Relaxed structures: Ag2CdGeSe2Te2

In Ag2CdGeSe2Te2, every Ag atom was replaced by Li, Na or Au. Each began in the structure of Ag2CdGeSe2Te2, and the atoms and the lattice relaxed within its symmetry.

Ag2CdGeSe2Te2 (Fmm2), relaxed in r2SCAN (VASP):
{"group": "Fmm2", "cell": {"a": 8.573, "b": 8.823, "c": 12.382}, "sites": [["Ag", "8b", 0.25, 0.25, 0.0009], ["Cd", "4a", 0, 0, 0.2306], ["Ge", "4a", 0, 0, 0.7324], ["Se", "8d", 0.2262, 0, 0.6161], ["Te", "8c", 0, 0.2341, 0.8599]]}

Li2CdGeSe2Te2 (Fmm2), relaxed in PBEsol (Quantum ESPRESSO):
{"group": "Fmm2", "cell": {"a": 8.327, "b": 8.689, "c": 11.88}, "sites": [["Cd", "4a", 0, 0, 0.2284], ["Ge", "4a", 0, 0, 0.7322], ["Li", "8b", 0.25, 0.25, 0.0066], ["Se", "8d", 0.226, 0, 0.6071], ["Te", "8c", 0, 0.2353, 0.8645]]}

Na2CdGeSe2Te2 (Fmm2), relaxed in PBEsol (Quantum ESPRESSO):
{"group": "Fmm2", "cell": {"a": 8.296, "b": 8.749, "c": 14.078}, "sites": [["Cd", "4a", 0, 0, 0.2332], ["Ge", "4a", 0, 0, 0.7322], ["Na", "8b", 0.25, 0.25, 0.0026], ["Se", "8d", 0.2276, 0, 0.6286], ["Te", "8c", 0, 0.2326, 0.8445]]}

Au2CdGeSe2Te2 (Fmm2), unstable to distortion according to a learned potential, relaxed in PBEsol (Quantum ESPRESSO):
{"group": "Fmm2", "cell": {"a": 8.621, "b": 8.737, "c": 11.992}, "sites": [["Au", "8b", 0.25, 0.25, 0.0016], ["Cd", "4a", 0, 0, 0.2287], ["Ge", "4a", 0, 0, 0.7314], ["Se", "8d", 0.2312, 0, 0.6115], ["Te", "8c", 0, 0.2377, 0.8652]]}

Au2CdGeSe2Te2 (Fmm2), held on the lattice of Ag2CdGeSe2Te2, relaxed in r2SCAN (VASP):
{"group": "Fmm2", "cell": {"a": 8.57, "b": 8.824, "c": 12.387}, "sites": [["Au", "8b", 0.25, 0.25, 0.4999], ["Cd", "4a", 0, 0, 0.2306], ["Ge", "4a", 0, 0, 0.7325], ["Se", "8d", 0.2285, 0, 0.6133], ["Te", "8c", 0, 0.2354, 0.8637]]}

Au2CdGeSe2Te2 (Fmm2), held on the lattice of Ag2CdGeSe2Te2, relaxed in PBEsol (Quantum ESPRESSO):
{"group": "Fmm2", "cell": {"a": 8.512, "b": 8.76, "c": 12.203}, "sites": [["Au", "8b", 0.25, 0.25, 0.0027], ["Cd", "4a", 0, 0, 0.2302], ["Ge", "4a", 0, 0, 0.7314], ["Se", "8d", 0.2321, 0, 0.6107], ["Te", "8c", 0, 0.2372, 0.8642]]}
